Sn3Ge3Pb4 (R3m)

Sn3Ge3Pb4 was modelled from Sn3Ge3Si4 (R3m; itself made from Si by substitution) by replacing Si by Pb.

How was it computed?
r2SCAN: meta-GGA DFT (our DFT code), gave the structure
PBEsol: plane-wave DFT (our DFT code), relaxed for itself
PET-OMat-S: machine-learned potential, relaxed for itself
N12: plane-wave DFT (VASP), relaxed for itself

Computing times, on virtual CPUs of a shared Intel Xeon server
Method | k-points | One run
r2SCAN (our DFT code) | 8×8×8 | 2.9 min on 4 CPUs
PBEsol (our DFT code) | 8×8×8 | 3.2 min on 2 CPUs
N12 (VASP) | 8×8×8 | not given
revTPSS (VASP) | 8×8×8 | not given
HSE06 (our DFT code) | 8×8×8 | 4.3 min on 16 CPUs
PET-OMat-S | n/a | under 1 s on 1 CPU
One run is the wall time to compute the 10-atom cell from scratch, at fixed geometry with those k-points, plus any analysis of its bands, orbitals and charges, which differs between methods.

A machine-learned potential finds that this structure, once disturbed, distorts and gains at least 40 meV per atom. N12 is a nonseparable gradient functional of the Minnesota family, fitted to molecules and solids. The density of states is a broadened average over interpolated bands, and can be 20% or more from the value at the Fermi level itself.

What does the calculation predict?
Property | r2SCAN | PBEsol | PET-OMat-S | N12
Formation energy (eV/atom) | 0.171 | 0.216 | 0.200 | 0.265
Volume per atom (Å³) | 33.87 | 33.45 | 35.29 | 34.17
Bulk modulus (GPa) | n/a | n/a | 34 | n/a
Density of states at E_F (states/eV per atom) | 0.15 | 0.18 | n/a | 0.19
Highest phonon at Γ (cm⁻¹) | 203 | 200 | 193 | n/a

It has no band gap in r2SCAN, and the states at the Fermi level are mainly Pb p and Sn p. It has none in HSE06 either.

What is known of its stability?
At 0 K, r2SCAN finds no imaginary vibration at the zone centre, though PET-OMat-S finds a vibration that is very soft or unstable. In r2SCAN it is unstable against its elements.

Where are the atoms?
The crystal is trigonal (R3m). Its primitive cell in fractional coordinates:
a, b, c = 4.539, 4.539, 19.163 Å; α, β, γ = 90°, 96.8°, 120°
Pb 0.8021 0.901 0.7031
Pb 0.2034 0.1017 0.305
Pb 0.6963 0.3481 0.0444
Pb 0.4097 0.7048 0.1145
Ge 0.8987 0.9493 0.848
Ge 0.3005 0.1503 0.4508
Ge 0.5052 0.7526 0.2578
Sn 0.5934 0.2967 0.8901
Sn 0.0955 0.5478 0.6433
Sn 0.9953 0.4977 0.493